Relaxed structures: GeBi2Te4

The amount of As in GeBi2Te4 was varied, by putting it in place of one Te atom (next to 6 Bi) in cells of 28 and 7 atoms. In each cell the atoms and the lattice relaxed.

As substituting for Te (next to 6 Bi) in GeBi2Te4 (R3m), 6.25% As, relaxed in r2SCAN+rVV10 (our DFT code):
{"group": "R3m", "cell": {"a": 8.572, "c": 41.933}, "sites": [["As", "3a", 0, 0, 0.7899], ["Bi", "3a", 0, 0, 0.0709], ["Bi", "3a", 0, 0, 0.5053], ["Bi", "9b", 0.0148, 0.5074, 0.5007], ["Bi", "9b", 0.1731, 0.3461, 0.4078], ["Ge", "3a", 0, 0, 0.9309], ["Ge", "9b", 0.0055, 0.5028, 0.9288], ["Te", "3a", 0, 0, 0.2106], ["Te", "3a", 0, 0, 0.3678], ["Te", "3a", 0, 0, 0.6276], ["Te", "9b", 0.0034, 0.5017, 0.3638], ["Te", "9b", 0.1667, 0.3334, 0.1221], ["Te", "9b", 0.1678, 0.3356, 0.9628], ["Te", "9b", 0.1682, 0.3364, 0.5464]]}

As substituting for Te (next to 6 Bi) in GeBi2Te4 (R3m), 6.25% As, relaxed in rVV10 (our DFT code):
{"group": "R3m", "cell": {"a": 8.775, "c": 42.077}, "sites": [["As", "3a", 0, 0, 0.7894], ["Bi", "3a", 0, 0, 0.0697], ["Bi", "3a", 0, 0, 0.5047], ["Bi", "9b", 0.0145, 0.5072, 0.5005], ["Bi", "9b", 0.1728, 0.3457, 0.4064], ["Ge", "3a", 0, 0, 0.9324], ["Ge", "9b", 0.0058, 0.5029, 0.9304], ["Te", "3a", 0, 0, 0.211], ["Te", "3a", 0, 0, 0.3659], ["Te", "3a", 0, 0, 0.6297], ["Te", "9b", 0.0032, 0.5016, 0.3622], ["Te", "9b", 0.1667, 0.3334, 0.1216], ["Te", "9b", 0.1678, 0.3355, 0.9649], ["Te", "9b", 0.168, 0.3359, 0.5464]]}

As substituting for Te (next to 6 Bi) in GeBi2Te4 (R3m), 6.25% As, relaxed in LDA (CP2K):
{"group": "R3m", "cell": {"a": 8.512, "c": 40.581}, "sites": [["As", "3a", 0, 0, 0.2102], ["Bi", "3a", 0, 0, 0.4945], ["Bi", "3a", 0, 0, 0.9306], ["Bi", "9b", 0.0128, 0.5064, 0.9272], ["Bi", "9b", 0.1744, 0.3488, 0.8323], ["Ge", "3a", 0, 0, 0.0683], ["Ge", "9b", 0.1699, 0.3399, 0.4042], ["Te", "3a", 0, 0, 0.3705], ["Te", "3a", 0, 0, 0.6352], ["Te", "3a", 0, 0, 0.7872], ["Te", "9b", 0.0001, 0.5, 0.2115], ["Te", "9b", 0.0027, 0.5013, 0.7848], ["Te", "9b", 0.0028, 0.5014, 0.3684], ["Te", "9b", 0.1684, 0.3368, 0.9727]]}

As substituting for Te (next to 6 Bi) in GeBi2Te4 (R3m), 25% As, relaxed in r2SCAN+rVV10 (our DFT code):
7
Lattice="-4.1841 0 0 2.0921 -3.6236 0 2.0921 1.2079 13.7063" pbc="T T T"
Bi 0 0 0.148
As 0 -2.416 1.781
Bi -2.092 -1.208 3.653
Te 0 0 5.496
Te 0 -2.416 8.398
Ge 2.092 -1.208 9.869
Te 0 0 11.775

As substituting for Te (next to 6 Bi) in GeBi2Te4 (R3m), 25% As, relaxed in rVV10 (our DFT code):
7
Lattice="-4.3013 0 0 2.1507 -3.725 0 2.1507 1.2417 13.6838" pbc="T T T"
Bi 0 0 0.148
As 0 -2.483 1.815
Bi -2.151 -1.242 3.713
Te 0 0 5.59
Te 0 -2.483 8.259
Ge 2.151 -1.242 9.758
Te 0 0 11.768

As substituting for Te (next to 6 Bi) in GeBi2Te4 (R3m), 25% As, relaxed in LDA (CP2K):
7
Lattice="-4.165 0 0 2.0825 -3.607 0 2.0825 1.2023 13.2577" pbc="T T T"
Bi 0 0 0.142
As 0 -2.405 1.751
Bi -2.082 -1.202 3.598
Te 0 0 5.446
Te 0 -2.405 8.003
Ge 2.082 -1.202 9.494
Te 0 0 11.338
